Relaxed structures: ScAlO3

In ScAlO3, one Sc atom in 8 was replaced by Mn, Sr or La. All runs used one cell of 40 atoms, in which the atoms and the lattice relaxed.

Mn substituting for Sc in ScAlO3 (Pnma), 1 in 8, spin-polarized, relaxed in r2SCAN:
40
Lattice="-5.199 0 -4.9073 5.1989 0 -4.9072 0 -7.2492 0" pbc="T T T"
Al 0 -7.226 -9.799
Al 0 -3.648 -9.799
O 0.224 -1.812 -9.23
O -1.004 -6.773 -8.286
O -1.004 -4.101 -8.286
Al -2.586 -7.243 -7.358
Mn 0.415 -5.437 -7.404
Al -2.586 -3.631 -7.358
Al 2.575 -3.614 -7.37
Al 2.575 -0.011 -7.37
Sc -0.353 -1.812 -7.259
O -2.836 -5.437 -6.765
O 2.266 -5.437 -6.764
O 1.038 -3.125 -6.395
O 1.038 -0.499 -6.395
O 3.616 -3.189 -5.859
O 3.616 -0.436 -5.859
O -1.58 -3.175 -5.846
O -1.58 -0.449 -5.846
O -0.202 -5.437 -5.598
Sc -2.966 -1.812 -5.035
Sc 2.242 -1.812 -5.023
Al 0.005 -3.605 -4.918
Al 0.005 -0.02 -4.918
Sc -2.239 -5.437 -4.803
Sc 2.967 -5.437 -4.76
O 0.229 -1.812 -4.285
O -3.621 -6.789 -3.969
O 1.578 -6.795 -3.963
O -3.621 -4.085 -3.969
O 1.578 -4.079 -3.963
O -1.027 -6.77 -3.423
O -1.027 -4.103 -3.423
O -2.361 -1.812 -3.061
O 2.832 -1.812 -3.042
Sc 0.365 -5.437 -2.568
Sc -0.355 -1.812 -2.315
O 1.019 -3.182 -1.508
O 1.019 -0.442 -1.508
O -0.256 -5.437 -0.618

Sr substituting for Sc in ScAlO3 (Pnma), 1 in 8, spin-polarized, relaxed in r2SCAN:
40
Lattice="-5.2637 0 -4.9968 5.245 0 -4.9769 0 -7.2647 0" pbc="T T T"
O 0.229 -1.816 -9.38
O -1.173 -6.935 -8.59
O -1.173 -3.962 -8.59
Sr 0.241 -5.449 -7.514
Sc -0.377 -1.816 -7.374
O -2.827 -5.449 -6.913
O 2.525 -5.449 -6.876
O 1.033 -3.169 -6.487
O 1.033 -0.463 -6.487
O -1.572 -3.187 -5.99
O 3.657 -3.157 -5.963
O 3.657 -0.475 -5.963
O -1.572 -0.445 -5.99
O -0.291 -5.449 -5.27
Sc -2.995 -1.816 -5.069
Sc 2.269 -1.816 -5.097
Sc -2.333 -5.449 -4.895
Sc 2.982 -5.449 -4.88
Al -0.016 -3.602 -4.94
Al -0.016 -0.03 -4.94
O 0.231 -1.816 -4.375
O -3.59 -6.906 -4.098
O -3.59 -3.991 -4.098
O 1.574 -6.813 -4.014
O 1.574 -4.084 -4.014
O -1.01 -6.897 -3.388
O -1.01 -4 -3.388
O -2.406 -1.816 -3.083
O 2.818 -1.816 -3.077
Sc 0.344 -5.449 -2.646
Al -2.628 -3.624 -2.5
Al 2.589 -3.603 -2.503
Al -2.628 -0.009 -2.5
Al 2.589 -0.029 -2.503
Sc -0.381 -1.816 -2.39
O 1.031 -3.174 -1.541
O 1.031 -0.459 -1.541
O -0.191 -5.449 -0.591
Al 0.017 -3.617 -0.036
Al 0.017 -0.015 -0.036

Sr substituting for Sc in ScAlO3 (Pnma), 1 in 8, spin-polarized, relaxed in PBEsol:
40
Lattice="-5.2589 0 -4.9879 5.2437 0 -4.9717 0 -7.2521 0" pbc="T T T"
O 0.237 -1.813 -9.352
O -1.167 -6.906 -8.573
O -1.167 -3.972 -8.573
Sr 0.257 -5.439 -7.504
Sc -0.378 -1.813 -7.361
O -2.836 -5.439 -6.886
O 2.527 -5.439 -6.855
O 1.03 -3.157 -6.483
O 1.03 -0.469 -6.483
O -1.573 -3.172 -5.977
O 3.653 -3.139 -5.954
O -1.573 -0.454 -5.977
O 3.653 -0.487 -5.954
O -0.294 -5.439 -5.274
Sc -2.996 -1.813 -5.069
Sc 2.266 -1.813 -5.092
Sc -2.321 -5.439 -4.884
Sc 2.988 -5.439 -4.864
Al -0.015 -3.596 -4.934
Al -0.015 -0.03 -4.934
O 0.241 -1.813 -4.358
O -3.583 -6.887 -4.096
O -3.583 -3.991 -4.096
O 1.577 -6.793 -4.012
O 1.577 -4.085 -4.012
O -1.004 -6.882 -3.379
O -1.004 -3.997 -3.379
O -2.4 -1.813 -3.095
O 2.828 -1.813 -3.084
Sc 0.345 -5.439 -2.649
Al -2.625 -3.617 -2.495
Al 2.591 -3.6 -2.5
Al -2.625 -0.009 -2.495
Al 2.591 -0.026 -2.5
Sc -0.388 -1.813 -2.385
O 1.028 -3.157 -1.54
O 1.028 -0.469 -1.54
O -0.199 -5.439 -0.606
Al 0.013 -3.612 -0.033
Al 0.013 -0.014 -0.033

Sr substituting for Sc in ScAlO3 (Pnma), 1 in 8, spin-polarized, relaxed in r2SCAN+rVV10:
40
Lattice="-5.2548 0 -4.9841 5.2383 0 -4.9666 0 -7.2429 0" pbc="T T T"
O 0.231 -1.811 -9.362
O -1.167 -6.919 -8.567
O -1.167 -3.945 -8.567
Sr 0.241 -5.432 -7.497
Sc -0.376 -1.811 -7.362
O -2.817 -5.432 -6.897
O 2.521 -5.432 -6.864
O 1.03 -3.16 -6.475
O 1.03 -0.462 -6.475
O -1.57 -3.18 -5.973
O -1.57 -0.441 -5.973
O 3.651 -3.152 -5.946
O 3.651 -0.47 -5.946
O -0.284 -5.432 -5.256
Sc -2.988 -1.811 -5.057
Sc 2.264 -1.811 -5.084
Sc -2.323 -5.432 -4.88
Sc 2.979 -5.432 -4.874
Al -0.014 -3.591 -4.929
Al -0.014 -0.03 -4.929
O 0.23 -1.811 -4.364
O -3.583 -6.887 -4.09
O -3.583 -3.978 -4.09
O 1.576 -6.795 -4.009
O 1.576 -4.069 -4.009
O -1.008 -6.877 -3.378
O -1.008 -3.988 -3.378
O -2.405 -1.811 -3.072
O 2.811 -1.811 -3.068
Sc 0.346 -5.432 -2.639
Al -2.627 -3.614 -2.493
Al 2.586 -3.594 -2.497
Al -2.627 -0.008 -2.493
Al 2.586 -0.028 -2.497
Sc -0.383 -1.811 -2.385
O 1.028 -3.167 -1.541
O 1.028 -0.455 -1.541
O -0.189 -5.432 -0.587
Al 0.019 -3.608 -0.036
Al 0.019 -0.014 -0.036

La substituting for Sc in ScAlO3 (Pnma), 1 in 8, relaxed in r2SCAN:
40
Lattice="-5.2689 0 -5.0228 5.2321 0 -4.9839 0 -7.2819 0" pbc="T T T"
O 0.21 -1.82 -9.414
O -1.176 -6.946 -8.62
O -1.176 -3.977 -8.62
La 0.19 -5.461 -7.529
Sc -0.392 -1.82 -7.4
O -2.817 -5.461 -6.934
O 2.492 -5.461 -6.89
O 1.019 -3.178 -6.504
O 1.019 -0.463 -6.504
O -1.573 -3.2 -6.016
O 3.641 -3.15 -5.993
O 3.641 -0.491 -5.993
O -1.573 -0.441 -6.016
O -0.268 -5.461 -5.309
Sc -2.998 -1.82 -5.109
Sc 2.276 -1.82 -5.094
Sc -2.32 -5.461 -4.899
Sc 2.956 -5.461 -4.9
Al -0.021 -3.602 -4.932
Al -0.021 -0.039 -4.932
O 0.227 -1.82 -4.384
O -3.61 -6.903 -4.099
O -3.61 -4.02 -4.099
O 1.565 -6.833 -4.014
O 1.565 -4.09 -4.014
O -1.024 -6.899 -3.414
O -1.024 -4.023 -3.414
O -2.409 -1.82 -3.127
O 2.815 -1.82 -3.073
Sc 0.333 -5.461 -2.653
Al -2.609 -3.615 -2.515
Al 2.581 -3.607 -2.513
Al -2.609 -0.026 -2.515
Al 2.581 -0.033 -2.513
Sc -0.385 -1.82 -2.392
O 1.03 -3.181 -1.538
O 1.03 -0.46 -1.538
O -0.203 -5.461 -0.59
Al -0.005 -3.614 -0.051
Al -0.005 -0.027 -0.051

La substituting for Sc in ScAlO3 (Pnma), 1 in 8, relaxed in PBEsol:
40
Lattice="-5.2621 0 -5.0095 5.2278 0 -4.9732 0 -7.2739 0" pbc="T T T"
O 0.218 -1.818 -9.376
O -1.17 -6.926 -8.595
O -1.17 -3.985 -8.595
La 0.203 -5.455 -7.515
Sc -0.393 -1.818 -7.378
O -2.819 -5.455 -6.901
O 2.488 -5.455 -6.864
O 1.014 -3.169 -6.498
O 1.014 -0.468 -6.498
O -1.576 -3.186 -5.996
O 3.633 -3.139 -5.975
O -1.576 -0.451 -5.996
O 3.633 -0.498 -5.975
O -0.27 -5.455 -5.308
Sc -2.997 -1.818 -5.101
Sc 2.272 -1.818 -5.085
Sc -2.311 -5.455 -4.884
Sc 2.958 -5.455 -4.883
Al -0.021 -3.598 -4.924
Al -0.021 -0.039 -4.924
O 0.234 -1.818 -4.361
O -3.605 -6.886 -4.093
O -3.605 -4.025 -4.093
O 1.568 -6.816 -4.011
O 1.568 -4.095 -4.011
O -1.017 -6.882 -3.4
O -1.017 -4.029 -3.4
O -2.403 -1.818 -3.133
O 2.821 -1.818 -3.079
Sc 0.338 -5.455 -2.647
Al -2.607 -3.611 -2.509
Al 2.58 -3.606 -2.506
Al -2.607 -0.026 -2.509
Al 2.58 -0.031 -2.506
Sc -0.39 -1.818 -2.383
O 1.025 -3.168 -1.539
O 1.025 -0.469 -1.539
O -0.204 -5.455 -0.599
Al -0.005 -3.61 -0.05
Al -0.005 -0.027 -0.05

La substituting for Sc in ScAlO3 (Pnma), 1 in 8, relaxed in r2SCAN+rVV10:
40
Lattice="-5.2629 0 -5.0116 5.2273 0 -4.9739 0 -7.2592 0" pbc="T T T"
O 0.213 -1.815 -9.395
O -1.173 -6.93 -8.599
O -1.173 -3.959 -8.599
La 0.189 -5.444 -7.511
Sc -0.392 -1.815 -7.386
O -2.81 -5.444 -6.917
O 2.494 -5.444 -6.88
O 1.019 -3.168 -6.493
O 1.019 -0.462 -6.493
O -1.574 -3.192 -5.999
O 3.636 -3.142 -5.978
O 3.636 -0.487 -5.978
O -1.574 -0.437 -5.999
O -0.264 -5.444 -5.295
Sc -2.995 -1.815 -5.098
Sc 2.272 -1.815 -5.082
Sc -2.314 -5.444 -4.887
Sc 2.955 -5.444 -4.893
Al -0.021 -3.591 -4.923
Al -0.021 -0.039 -4.923
O 0.227 -1.815 -4.373
O -3.608 -6.883 -4.093
O -3.608 -4.006 -4.093
O 1.567 -6.812 -4.012
O 1.567 -4.077 -4.012
O -1.022 -6.877 -3.403
O -1.022 -4.011 -3.403
O -2.408 -1.815 -3.122
O 2.813 -1.815 -3.066
Sc 0.338 -5.444 -2.647
Al -2.608 -3.603 -2.51
Al 2.578 -3.597 -2.508
Al -2.608 -0.026 -2.51
Al 2.578 -0.032 -2.508
Sc -0.387 -1.815 -2.387
O 1.027 -3.173 -1.536
O 1.027 -0.456 -1.536
O -0.201 -5.444 -0.589
Al -0.006 -3.603 -0.051
Al -0.006 -0.027 -0.051
